Computed properties of Ta6W5Mo (Immm)

The starting structure is a calculated one from the Alexandria database (agm006110770).

The DFT code relaxed the cell in r2SCAN, with the DFT code's soft PAW datasets, plane waves to 500 eV, Gaussian smearing of 0.1 eV. A copy was also relaxed with the hybrid HSE06, PBEsol and the machine-learned potential MACE-MPA-0.

Computing times, on virtual CPUs of a shared AMD EPYC server
Method | k-points | One run
r2SCAN | 7×7×7 | 2.8 min on 1 CPU
PBEsol | 7×7×7 | 75 s on 1 CPU
r2SCAN+rVV10 | 7×7×7 | 91 s on 1 CPU
HSE06 | 7×7×7 | 68 s on 16 CPUs
HISS | 7×7×7 | 62 s on 16 CPUs
MACE-MPA-0 | n/a | under 1 s on 1 CPU
One run is the wall time to compute the 12-atom cell from scratch, at fixed geometry with those k-points, plus any analysis of its bands, orbitals and charges, which differs between methods.

r2SCAN: This metal's shear constants change too much with the k-mesh or smearing to give. HSE06 tends to make a metal's bands too wide and its moments too large, so a GGA is often nearer to measurement. The density of states is a broadened average over interpolated bands, and can be 20% or more from the value at the Fermi level itself.

The crystal is orthorhombic, Immm (No. 71), with a = 4.565 Å, b = 6.452 Å, c = 13.654 Å. Its sites are Mo 2c (0, 0, 1/2); Ta 4g (0, 0.251, 0), 8l (0, 0.249, 0.3337); W 2b (1/2, 0, 0), 4i (0, 0, 0.1664), 4j (0, 1/2, 0.1674).

Property | r2SCAN | HSE06 | PBEsol | MACE-MPA-0
Formation energy (eV/atom) | −0.115 | −0.112 | −0.116 | −0.122
Volume per atom (Å³) | 16.76 | 16.69 | 16.48 | 17.05
Bulk modulus (GPa) | 254 | n/a | 260 | 291
Density of states within 0.4 eV of E_F (states/eV per atom) | 0.74 | 0.65 | 0.73 | n/a
Shear modulus (GPa) | n/a | n/a | 79 | 92
Debye temperature from elasticity (K) | n/a | n/a | 279 | 302
Highest phonon at Γ (cm⁻¹) | n/a | n/a | 223 | 198

It has no band gap in r2SCAN, and the states at the Fermi level are mainly W d and Ta d. It has none in HSE06 or HISS either.

At 0 K, PBEsol finds no imaginary vibration at the zone centre.